Relaxed structures: Al3V3N8

In Al3V3N8, every V atom was replaced by P, Nb or Ta. Each began in the structure of Al3V3N8, and the atoms and the lattice relaxed within its symmetry.

Al3V3N8 (P-6), relaxed in LDA (GPAW):
{"group": "P-6", "cell": {"a": 7.953, "c": 3.087}, "sites": [["Al", "3j", 0.1699, 0.758, 0], ["N", "1c", "1/3", "2/3", 0], ["N", "1f", "2/3", "1/3", 0.5], ["N", "3j", 0.3262, 0.0346, 0], ["N", "3k", 0.0152, 0.6929, 0.5], ["V", "3k", 0.4006, 0.1703, 0.5]]}

Al3V3N8 (P-6), relaxed in PBE (SIESTA):
{"group": "P-6", "cell": {"a": 8.095, "c": 3.146}, "sites": [["Al", "3j", 0.1697, 0.7573, 0], ["N", "1c", "1/3", "2/3", 0], ["N", "1f", "2/3", "1/3", 0.5], ["N", "3j", 0.326, 0.0339, 0], ["N", "3k", 0.0167, 0.6945, 0.5], ["V", "3k", 0.3997, 0.1699, 0.5]]}

Al3P3N8 (P-6), relaxed in PBE (SIESTA):
{"group": "P-6", "cell": {"a": 7.871, "c": 2.899}, "sites": [["Al", "3j", 0.1677, 0.7577, 0], ["N", "1c", "1/3", "2/3", 0], ["N", "1f", "2/3", "1/3", 0.5], ["N", "3j", 0.3591, 0.045, 0], ["N", "3k", 0.0029, 0.7015, 0.5], ["P", "3k", 0.409, 0.179, 0.5]]}

Al3Nb3N8 (P-6), relaxed in LDA (GPAW) (doubtful):
{"group": "P-6", "cell": {"a": 8.2, "c": 3.239}, "sites": [["Al", "3j", 0.1702, 0.749, 0], ["N", "1c", "1/3", "2/3", 0], ["N", "1f", "2/3", "1/3", 0.5], ["N", "3j", 0.3113, 0.019, 0], ["N", "3k", 0.0263, 0.6929, 0.5], ["Nb", "3k", 0.3919, 0.1628, 0.5]]}

Al3Nb3N8 (P-6), relaxed in PBE (SIESTA):
{"group": "P-6", "cell": {"a": 8.363, "c": 3.301}, "sites": [["Al", "3j", 0.1714, 0.7494, 0], ["N", "1c", "1/3", "2/3", 0], ["N", "1f", "2/3", "1/3", 0.5], ["N", "3j", 0.3121, 0.0189, 0], ["N", "3k", 0.0286, 0.6954, 0.5], ["Nb", "3k", 0.3912, 0.1633, 0.5]]}

Al3Ta3N8 (P-6), relaxed in PBE (SIESTA):
{"group": "P-6", "cell": {"a": 8.349, "c": 3.301}, "sites": [["Al", "3j", 0.1708, 0.7487, 0], ["N", "1c", "1/3", "2/3", 0], ["N", "1f", "2/3", "1/3", 0.5], ["N", "3j", 0.3125, 0.0192, 0], ["N", "3k", 0.0278, 0.695, 0.5], ["Ta", "3k", 0.3917, 0.1627, 0.5]]}

Al3P3N8 (P-6), held on the lattice of Al3V3N8, relaxed in LDA (GPAW):
{"group": "P-6", "cell": {"a": 7.953, "c": 3.087}, "sites": [["Al", "3j", 0.171, 0.7646, 0], ["N", "1c", "1/3", "2/3", 0], ["N", "1f", "2/3", "1/3", 0.5], ["N", "3j", 0.3524, 0.0571, 0], ["N", "3k", 0.0097, 0.6952, 0.5], ["P", "3k", 0.4082, 0.1863, 0.5]]}

Al3P3N8 (P-6), held on the lattice of Al3V3N8, relaxed in PBE (SIESTA):
{"group": "P-6", "cell": {"a": 8.096, "c": 3.146}, "sites": [["Al", "3j", 0.2607, 0.1637, 0], ["N", "1a", 0, 0, 0], ["N", "1d", "1/3", "2/3", 0.5], ["N", "3j", 0.0171, 0.3881, 0], ["N", "3k", 0.3514, 0.3229, 0.5], ["P", "3k", 0.0738, 0.5197, 0.5]]}
